Relaxed structures: Mg2PbSiSb4

Biaxial strain was applied to Mg2PbSiSb4 in the (001) plane. Positive strain is tensile. The atoms and the rest of the lattice relaxed, so that the only stress is the imposed one.

Mg2PbSiSb4 (I-4), relaxed in optB88-vdW (VASP):
{"group": "I-4", "cell": {"a": 6.519, "c": 12.769}, "sites": [["Mg", "2a", 0, 0, 0], ["Mg", "2d", 0, 0.5, 0.75], ["Pb", "2b", 0, 0, 0.5], ["Sb", "8g", 0.2252, 0.2554, 0.135], ["Si", "2c", 0, 0.5, 0.25]]}

Mg2PbSiSb4 (I-4), relaxed in vdW-DF2 (VASP):
{"group": "I-4", "cell": {"a": 6.658, "c": 13.191}, "sites": [["Mg", "2a", 0, 0, 0], ["Mg", "2d", 0, 0.5, 0.75], ["Pb", "2b", 0, 0, 0.5], ["Sb", "8g", 0.2238, 0.2523, 0.1352], ["Si", "2c", 0, 0.5, 0.25]]}

Mg2PbSiSb4 (I-4), relaxed in HSE12 (our DFT code):
{"group": "I-4", "cell": {"a": 6.473, "c": 12.539}, "sites": [["Mg", "2a", 0, 0, 0], ["Mg", "2d", 0, 0.5, 0.75], ["Pb", "2b", 0, 0, 0.5], ["Sb", "8g", 0.2267, 0.2615, 0.1345], ["Si", "2c", 0, 0.5, 0.25]]}

Mg2PbSiSb4 (I-4), -1.6% biaxial strain in the (001) plane, relaxed in r2SCAN (our DFT code):
{"group": "I-4", "cell": {"a": 6.387, "c": 12.86}, "sites": [["Mg", "2a", 0, 0, 0], ["Mg", "2d", 0, 0.5, 0.75], ["Pb", "2b", 0, 0, 0.5], ["Sb", "8g", 0.2254, 0.2578, 0.1348], ["Si", "2c", 0, 0.5, 0.25]]}

Mg2PbSiSb4 (I-4), -1.6% biaxial strain in the (001) plane, relaxed in PBEsol (our DFT code):
{"group": "I-4", "cell": {"a": 6.366, "c": 12.797}, "sites": [["Mg", "2a", 0, 0, 0], ["Mg", "2d", 0, 0.5, 0.75], ["Pb", "2b", 0, 0, 0.5], ["Sb", "8g", 0.2254, 0.2578, 0.1349], ["Si", "2c", 0, 0.5, 0.25]]}

Mg2PbSiSb4 (I-4), -1.6% biaxial strain in the (001) plane, relaxed in optB88-vdW (VASP):
{"group": "I-4", "cell": {"a": 6.415, "c": 13.021}, "sites": [["Mg", "2a", 0, 0, 0], ["Mg", "2d", 0, 0.5, 0.75], ["Pb", "2b", 0, 0, 0.5], ["Sb", "8g", 0.2248, 0.2537, 0.1349], ["Si", "2c", 0, 0.5, 0.25]]}

Mg2PbSiSb4 (I-4), -1.6% biaxial strain in the (001) plane, relaxed in vdW-DF2 (VASP):
{"group": "I-4", "cell": {"a": 6.552, "c": 13.427}, "sites": [["Mg", "2a", 0, 0, 0], ["Mg", "2d", 0, 0.5, 0.75], ["Pb", "2b", 0, 0, 0.5], ["Sb", "8g", 0.2234, 0.2505, 0.1352], ["Si", "2c", 0, 0.5, 0.25]]}

Mg2PbSiSb4 (I-4), -1.6% biaxial strain in the (001) plane, relaxed in HSE12 (our DFT code):
{"group": "I-4", "cell": {"a": 6.369, "c": 12.776}, "sites": [["Mg", "2a", 0, 0, 0], ["Mg", "2d", 0, 0.5, 0.75], ["Pb", "2b", 0, 0, 0.5], ["Sb", "8g", 0.2265, 0.2598, 0.1343], ["Si", "2c", 0, 0.5, 0.25]]}

Mg2PbSiSb4 (I-4), -1.6% biaxial strain in the (001) plane, relaxed in HSE06 (VASP):
{"group": "I-4", "cell": {"a": 6.376, "c": 12.814}, "sites": [["Mg", "2a", 0, 0, 0], ["Mg", "2d", 0, 0.5, 0.75], ["Pb", "2b", 0, 0, 0.5], ["Sb", "8g", 0.2262, 0.2588, 0.1344], ["Si", "2c", 0, 0.5, 0.25]]}

Mg2PbSiSb4 (I-4), -0.8% biaxial strain in the (001) plane, relaxed in r2SCAN (our DFT code):
{"group": "I-4", "cell": {"a": 6.439, "c": 12.74}, "sites": [["Mg", "2a", 0, 0, 0], ["Mg", "2d", 0, 0.5, 0.75], ["Pb", "2b", 0, 0, 0.5], ["Sb", "8g", 0.2255, 0.2586, 0.1349], ["Si", "2c", 0, 0.5, 0.25]]}

Mg2PbSiSb4 (I-4), -0.8% biaxial strain in the (001) plane, relaxed in PBEsol (our DFT code):
{"group": "I-4", "cell": {"a": 6.418, "c": 12.669}, "sites": [["Mg", "2a", 0, 0, 0], ["Mg", "2d", 0, 0.5, 0.75], ["Pb", "2b", 0, 0, 0.5], ["Sb", "8g", 0.2256, 0.2586, 0.1349], ["Si", "2c", 0, 0.5, 0.25]]}

Mg2PbSiSb4 (I-4), -0.8% biaxial strain in the (001) plane, relaxed in optB88-vdW (VASP):
{"group": "I-4", "cell": {"a": 6.467, "c": 12.896}, "sites": [["Mg", "2a", 0, 0, 0], ["Mg", "2d", 0, 0.5, 0.75], ["Pb", "2b", 0, 0, 0.5], ["Sb", "8g", 0.225, 0.2546, 0.1349], ["Si", "2c", 0, 0.5, 0.25]]}

Mg2PbSiSb4 (I-4), -0.8% biaxial strain in the (001) plane, relaxed in vdW-DF2 (VASP):
{"group": "I-4", "cell": {"a": 6.605, "c": 13.309}, "sites": [["Mg", "2a", 0, 0, 0], ["Mg", "2d", 0, 0.5, 0.75], ["Pb", "2b", 0, 0, 0.5], ["Sb", "8g", 0.2236, 0.2514, 0.1352], ["Si", "2c", 0, 0.5, 0.25]]}

Mg2PbSiSb4 (I-4), -0.8% biaxial strain in the (001) plane, relaxed in HSE12 (our DFT code):
{"group": "I-4", "cell": {"a": 6.42, "c": 12.66}, "sites": [["Mg", "2a", 0, 0, 0], ["Mg", "2d", 0, 0.5, 0.75], ["Pb", "2b", 0, 0, 0.5], ["Sb", "8g", 0.2266, 0.2607, 0.1344], ["Si", "2c", 0, 0.5, 0.25]]}

Mg2PbSiSb4 (I-4), -0.8% biaxial strain in the (001) plane, relaxed in HSE06 (VASP):
{"group": "I-4", "cell": {"a": 6.428, "c": 12.696}, "sites": [["Mg", "2a", 0, 0, 0], ["Mg", "2d", 0, 0.5, 0.75], ["Pb", "2b", 0, 0, 0.5], ["Sb", "8g", 0.2264, 0.2596, 0.1345], ["Si", "2c", 0, 0.5, 0.25]]}

Mg2PbSiSb4 (I-4), +0.8% biaxial strain in the (001) plane, relaxed in r2SCAN (our DFT code):
{"group": "I-4", "cell": {"a": 6.543, "c": 12.493}, "sites": [["Mg", "2a", 0, 0, 0], ["Mg", "2d", 0, 0.5, 0.75], ["Pb", "2b", 0, 0, 0.5], ["Sb", "8g", 0.2258, 0.2603, 0.135], ["Si", "2c", 0, 0.5, 0.25]]}

Mg2PbSiSb4 (I-4), +0.8% biaxial strain in the (001) plane, relaxed in PBEsol (our DFT code):
{"group": "I-4", "cell": {"a": 6.521, "c": 12.405}, "sites": [["Mg", "2a", 0, 0, 0], ["Mg", "2d", 0, 0.5, 0.75], ["Pb", "2b", 0, 0, 0.5], ["Sb", "8g", 0.226, 0.2602, 0.1351], ["Si", "2c", 0, 0.5, 0.25]]}

Mg2PbSiSb4 (I-4), +0.8% biaxial strain in the (001) plane, relaxed in optB88-vdW (VASP):
{"group": "I-4", "cell": {"a": 6.572, "c": 12.64}, "sites": [["Mg", "2a", 0, 0, 0], ["Mg", "2d", 0, 0.5, 0.75], ["Pb", "2b", 0, 0, 0.5], ["Sb", "8g", 0.2253, 0.2562, 0.135], ["Si", "2c", 0, 0.5, 0.25]]}

Mg2PbSiSb4 (I-4), +0.8% biaxial strain in the (001) plane, relaxed in vdW-DF2 (VASP):
{"group": "I-4", "cell": {"a": 6.712, "c": 13.069}, "sites": [["Mg", "2a", 0, 0, 0], ["Mg", "2d", 0, 0.5, 0.75], ["Pb", "2b", 0, 0, 0.5], ["Sb", "8g", 0.2239, 0.2531, 0.1353], ["Si", "2c", 0, 0.5, 0.25]]}

Mg2PbSiSb4 (I-4), +0.8% biaxial strain in the (001) plane, relaxed in HSE12 (our DFT code):
{"group": "I-4", "cell": {"a": 6.524, "c": 12.422}, "sites": [["Mg", "2a", 0, 0, 0], ["Mg", "2d", 0, 0.5, 0.75], ["Pb", "2b", 0, 0, 0.5], ["Sb", "8g", 0.2268, 0.2623, 0.1345], ["Si", "2c", 0, 0.5, 0.25]]}

Mg2PbSiSb4 (I-4), +0.8% biaxial strain in the (001) plane, relaxed in HSE06 (VASP):
{"group": "I-4", "cell": {"a": 6.531, "c": 12.455}, "sites": [["Mg", "2a", 0, 0, 0], ["Mg", "2d", 0, 0.5, 0.75], ["Pb", "2b", 0, 0, 0.5], ["Sb", "8g", 0.2266, 0.2613, 0.1346], ["Si", "2c", 0, 0.5, 0.25]]}

Mg2PbSiSb4 (I-4), +1.6% biaxial strain in the (001) plane, relaxed in r2SCAN (our DFT code):
{"group": "I-4", "cell": {"a": 6.595, "c": 12.366}, "sites": [["Mg", "2a", 0, 0, 0], ["Mg", "2d", 0, 0.5, 0.75], ["Pb", "2b", 0, 0, 0.5], ["Sb", "8g", 0.2259, 0.2611, 0.1351], ["Si", "2c", 0, 0.5, 0.25]]}

Mg2PbSiSb4 (I-4), +1.6% biaxial strain in the (001) plane, relaxed in PBEsol (our DFT code):
{"group": "I-4", "cell": {"a": 6.573, "c": 12.268}, "sites": [["Mg", "2a", 0, 0, 0], ["Mg", "2d", 0, 0.5, 0.75], ["Pb", "2b", 0, 0, 0.5], ["Sb", "8g", 0.2262, 0.261, 0.1353], ["Si", "2c", 0, 0.5, 0.25]]}

Mg2PbSiSb4 (I-4), +1.6% biaxial strain in the (001) plane, relaxed in optB88-vdW (VASP):
{"group": "I-4", "cell": {"a": 6.624, "c": 12.508}, "sites": [["Mg", "2a", 0, 0, 0], ["Mg", "2d", 0, 0.5, 0.75], ["Pb", "2b", 0, 0, 0.5], ["Sb", "8g", 0.2255, 0.257, 0.1351], ["Si", "2c", 0, 0.5, 0.25]]}

Mg2PbSiSb4 (I-4), +1.6% biaxial strain in the (001) plane, relaxed in vdW-DF2 (VASP):
{"group": "I-4", "cell": {"a": 6.765, "c": 12.948}, "sites": [["Mg", "2a", 0, 0, 0], ["Mg", "2d", 0, 0.5, 0.75], ["Pb", "2b", 0, 0, 0.5], ["Sb", "8g", 0.224, 0.2539, 0.1353], ["Si", "2c", 0, 0.5, 0.25]]}

Mg2PbSiSb4 (I-4), +1.6% biaxial strain in the (001) plane, relaxed in HSE12 (our DFT code):
{"group": "I-4", "cell": {"a": 6.576, "c": 12.299}, "sites": [["Mg", "2a", 0, 0, 0], ["Mg", "2d", 0, 0.5, 0.75], ["Pb", "2b", 0, 0, 0.5], ["Sb", "8g", 0.2269, 0.2631, 0.1346], ["Si", "2c", 0, 0.5, 0.25]]}

Mg2PbSiSb4 (I-4), +1.6% biaxial strain in the (001) plane, relaxed in HSE06 (VASP):
{"group": "I-4", "cell": {"a": 6.583, "c": 12.332}, "sites": [["Mg", "2a", 0, 0, 0], ["Mg", "2d", 0, 0.5, 0.75], ["Pb", "2b", 0, 0, 0.5], ["Sb", "8g", 0.2267, 0.2621, 0.1347], ["Si", "2c", 0, 0.5, 0.25]]}

Mg2PbSiSb4 (I-4), +1.6% biaxial strain in the (001) plane, other dimensions held, relaxed in r2SCAN (our DFT code):
{"group": "I-4", "cell": {"a": 6.595, "c": 12.618}, "sites": [["Mg", "2a", 0, 0, 0], ["Mg", "2d", 0, 0.5, 0.75], ["Pb", "2b", 0, 0, 0.5], ["Sb", "8g", 0.2255, 0.2612, 0.135], ["Si", "2c", 0, 0.5, 0.25]]}

Mg2PbSiSb4 (I-4), +1.6% biaxial strain in the (001) plane, other dimensions held, relaxed in PBEsol (our DFT code):
{"group": "I-4", "cell": {"a": 6.573, "c": 12.538}, "sites": [["Mg", "2a", 0, 0, 0], ["Mg", "2d", 0, 0.5, 0.75], ["Pb", "2b", 0, 0, 0.5], ["Sb", "8g", 0.2258, 0.2613, 0.1352], ["Si", "2c", 0, 0.5, 0.25]]}

Mg2PbSiSb4 (I-4), +1.6% biaxial strain in the (001) plane, other dimensions held, relaxed in optB88-vdW (VASP):
{"group": "I-4", "cell": {"a": 6.624, "c": 12.77}, "sites": [["Mg", "2a", 0, 0, 0], ["Mg", "2d", 0, 0.5, 0.75], ["Pb", "2b", 0, 0, 0.5], ["Sb", "8g", 0.2251, 0.2571, 0.1351], ["Si", "2c", 0, 0.5, 0.25]]}

Mg2PbSiSb4 (I-4), +1.6% biaxial strain in the (001) plane, other dimensions held, relaxed in vdW-DF2 (VASP):
{"group": "I-4", "cell": {"a": 6.765, "c": 13.191}, "sites": [["Mg", "2a", 0, 0, 0], ["Mg", "2d", 0, 0.5, 0.75], ["Pb", "2b", 0, 0, 0.5], ["Sb", "8g", 0.2238, 0.2538, 0.1353], ["Si", "2c", 0, 0.5, 0.25]]}

Mg2PbSiSb4 (I-4), +1.6% biaxial strain in the (001) plane, other dimensions held, relaxed in HSE12 (our DFT code):
{"group": "I-4", "cell": {"a": 6.576, "c": 12.542}, "sites": [["Mg", "2a", 0, 0, 0], ["Mg", "2d", 0, 0.5, 0.75], ["Pb", "2b", 0, 0, 0.5], ["Sb", "8g", 0.2266, 0.2633, 0.1345], ["Si", "2c", 0, 0.5, 0.25]]}

Mg2PbSiSb4 (I-4), +1.6% biaxial strain in the (001) plane, other dimensions held, relaxed in HSE06 (VASP):
{"group": "I-4", "cell": {"a": 6.583, "c": 12.576}, "sites": [["Mg", "2a", 0, 0, 0], ["Mg", "2d", 0, 0.5, 0.75], ["Pb", "2b", 0, 0, 0.5], ["Sb", "8g", 0.2264, 0.2622, 0.1347], ["Si", "2c", 0, 0.5, 0.25]]}
